Relaxed structures: AgAuF4

In AgAuF4, a fraction x of the Ag atoms was replaced by Na. Every composition used one cell of 12 atoms with 2 of these sites, and the atoms and the lattice relaxed.

AgAuF4 (I4/mcm), relaxed in PBEsol (Quantum ESPRESSO):
{"group": "I4/mcm", "cell": {"a": 5.705, "c": 10.685}, "sites": [["Ag", "4a", 0, 0, 0.25], ["Au", "4d", 0, 0.5, 0], ["F", "16l", 0.1716, 0.3284, 0.1285]]}

AgAuF4 (I4/mcm), relaxed in PBEsol+D3(BJ) (SIESTA):
{"group": "I4/mcm", "cell": {"a": 5.583, "c": 10.776}, "sites": [["Ag", "4a", 0, 0, 0.25], ["Au", "4d", 0, 0.5, 0], ["F", "16l", 0.1779, 0.3221, 0.1291]]}

NaAgAu2F8 (I422), relaxed in PBEsol+D3(BJ) (SIESTA):
{"group": "I422", "cell": {"a": 5.571, "c": 10.607}, "sites": [["Ag", "2a", 0, 0, 0], ["Au", "4d", 0, 0.5, 0.25], ["F", "16k", 0.1765, 0.321, 0.6201], ["Na", "2b", 0, 0, 0.5]]}

NaAuF4 (I4/mcm), relaxed in PBEsol (Quantum ESPRESSO):
{"group": "I4/mcm", "cell": {"a": 5.653, "c": 10.463}, "sites": [["Au", "4d", 0, 0.5, 0], ["F", "16l", 0.1723, 0.3277, 0.1295], ["Na", "4a", 0, 0, 0.25]]}
